Relaxed structures: CdHg2Te3

In CdHg2Te3, every Te atom was replaced by S or Se. Each began in the structure of CdHg2Te3, and the atoms and the lattice relaxed within its symmetry.

CdHg2Te3 (P3m1), relaxed in PBE (VASP):
{"group": "P3m1", "cell": {"a": 4.702, "c": 11.497}, "sites": [["Cd", "1a", 0, 0, 0.0004], ["Hg", "1b", "1/3", "2/3", 0.667], ["Hg", "1c", "2/3", "1/3", 0.3331], ["Te", "1a", 0, 0, 0.7506], ["Te", "1b", "1/3", "2/3", 0.4169], ["Te", "1c", "2/3", "1/3", 0.0821]]}

CdHg2S3 (P3m1), relaxed in PBE (VASP):
{"group": "P3m1", "cell": {"a": 4.23, "c": 10.344}, "sites": [["Cd", "1a", 0, 0, 0.0011], ["Hg", "1b", "1/3", "2/3", 0.6677], ["Hg", "1c", "2/3", "1/3", 0.3319], ["S", "1a", 0, 0, 0.752], ["S", "1b", "1/3", "2/3", 0.4168], ["S", "1c", "2/3", "1/3", 0.0806]]}

CdHg2Se3 (P3m1), relaxed in PBE (VASP):
{"group": "P3m1", "cell": {"a": 4.421, "c": 10.81}, "sites": [["Cd", "1a", 0, 0, 0.0009], ["Hg", "1b", "1/3", "2/3", 0.6675], ["Hg", "1c", "2/3", "1/3", 0.3322], ["Se", "1a", 0, 0, 0.7517], ["Se", "1b", "1/3", "2/3", 0.4168], ["Se", "1c", "2/3", "1/3", 0.0808]]}
